Relaxed structures: TiCu

Films of TiCu with (110) faces were cut to different thicknesses. Each has the bulk's composition, and bare surfaces. Indices refer to the conventional cell of the ordered crystal (P4/mmm). On the cubic axes of the simpler crystal in which Ti and Cu aren't told apart, (110) is of the type {100}. The in-plane lattice was held at the bulk's, and all atoms relaxed.

TiCu (P4/mmm), relaxed in LDA (GPAW):
{"group": "P4/mmm", "cell": {"a": 2.614, "c": 3.849}, "sites": [["Cu", "1a", 0, 0, 0], ["Ti", "1d", 0.5, 0.5, 0.5]]}

The (110) surface of TiCu (P4/mmm), 3.7 Å film, relaxed in LDA (GPAW):
4
Lattice="3.8491 0 0 0 3.6963 0 0 0 14.8583" pbc="T T F"
Ti 1.925 0 6.485
Cu 0 1.848 6.694
Cu 0 0 8.164
Ti 1.925 1.848 8.374

The (110) surface of TiCu (P4/mmm), 5.6 Å film, relaxed in LDA (GPAW):
6
Lattice="3.8491 0 0 0 3.6963 0 0 0 16.7165" pbc="T T F"
Ti 1.925 0 6.505
Cu 0 1.848 6.654
Cu 0 0 8.358
Ti 1.925 1.848 8.358
Cu 0 1.848 10.062
Ti 1.925 0 10.212

The (110) surface of TiCu (P4/mmm), 7.4 Å film, relaxed in LDA (GPAW):
8
Lattice="3.8491 0 0 0 3.6963 0 0 0 18.5748" pbc="T T F"
Ti 1.925 0 6.45
Cu 0 1.848 6.665
Cu 0 0 8.347
Ti 1.925 1.848 8.366
Ti 1.925 0 10.208
Cu 0 1.848 10.228
Cu 0 0 11.91
Ti 1.925 1.848 12.125

The (110) surface of TiCu (P4/mmm), 9.3 Å film, relaxed in LDA (GPAW):
10
Lattice="3.8491 0 0 0 3.6963 0 0 0 20.433" pbc="T T F"
Ti 1.925 0 6.506
Cu 0 1.848 6.674
Cu 0 0 8.357
Ti 1.925 1.848 8.354
Ti 1.925 0 10.217
Cu 0 1.848 10.217
Cu 0 0 12.076
Ti 1.925 1.848 12.079
Cu 0 1.848 13.759
Ti 1.925 0 13.927
